Relaxed structures: CuAl2S4

A second layer was laid on a sheet of CuAl2S4, in different stackings. The atoms and the in-plane lattice relaxed, and the threefold axis kept the layers from sliding.

A sheet of CuAl2S4, relaxed in PBE+D3(BJ) (GPAW):
7
Lattice="-1.7717 3.0687 0 -1.7717 -3.0687 0 0 0 22.0166" pbc="T T F"
S -1.772 -1.023 6.432
Al 0 0 7.457
S 0 0 9.65
Al -1.772 -1.023 11.11
S -1.772 1.023 12.263
Cu -1.772 1.023 14.739
S -1.772 -1.023 15.573

A sheet of CuAl2S4, two layers, parallel, S over Cu, relaxed in PBE+D3(BJ) (GPAW):
14
Lattice="-1.7734 3.0716 0 -1.7734 -3.0716 0 0 0 34.1891" pbc="T T F"
S 0 0 6.618
Al -1.773 1.024 7.64
S -1.773 1.024 9.834
Al 0 0 11.29
S -1.773 -1.024 12.444
Cu -1.773 -1.024 14.885
S 0 0 15.701
S -1.773 -1.024 18.524
Al 0 0 19.494
S 0 0 21.724
Al -1.773 -1.024 23.142
S -1.773 1.024 24.318
Cu -1.773 1.024 26.748
S -1.773 -1.024 27.618

A sheet of CuAl2S4, two layers, parallel, S over S, relaxed in PBE+D3(BJ) (GPAW):
14
Lattice="-1.7721 3.0694 0 -1.7721 -3.0694 0 0 0 34.8891" pbc="T T F"
S 0 0 6.659
Al -1.772 1.023 7.684
S -1.772 1.023 9.877
Al 0 0 11.335
S -1.772 -1.023 12.488
Cu -1.772 -1.023 14.943
S 0 0 15.757
S 0 0 19.146
Al -1.772 1.023 20.15
S -1.772 1.023 22.365
Al 0 0 23.804
S -1.772 -1.023 24.968
Cu -1.772 -1.023 27.424
S 0 0 28.276

A sheet of CuAl2S4, two layers, parallel, S over a deeper S, relaxed in PBE+D3(BJ) (GPAW):
14
Lattice="-1.7745 3.0736 0 -1.7745 -3.0736 0 0 0 34.1891" pbc="T T F"
S 0 0 6.65
Al -1.775 1.025 7.671
S -1.775 1.025 9.865
Al 0 0 11.321
S -1.775 -1.025 12.473
Cu -1.775 -1.025 14.925
S 0 0 15.723
S -1.775 1.025 18.487
Al -1.775 -1.025 19.466
S -1.775 -1.025 21.694
Al -1.775 1.025 23.114
S 0 0 24.287
Cu 0 0 26.72
S -1.775 1.025 27.585

A sheet of CuAl2S4, two layers, turned 180°, S over S, relaxed in PBE+D3(BJ) (GPAW):
14
Lattice="-1.7723 3.0697 0 -1.7723 -3.0697 0 0 0 34.8891" pbc="T T F"
S 0 0 6.655
Al -1.772 1.023 7.679
S -1.772 1.023 9.873
Al 0 0 11.33
S -1.772 -1.023 12.484
Cu -1.772 -1.023 14.94
S 0 0 15.754
S 0 0 19.15
Al -1.772 -1.023 20.154
S -1.772 -1.023 22.369
Al 0 0 23.809
S -1.772 1.023 24.972
Cu -1.772 1.023 27.43
S 0 0 28.28
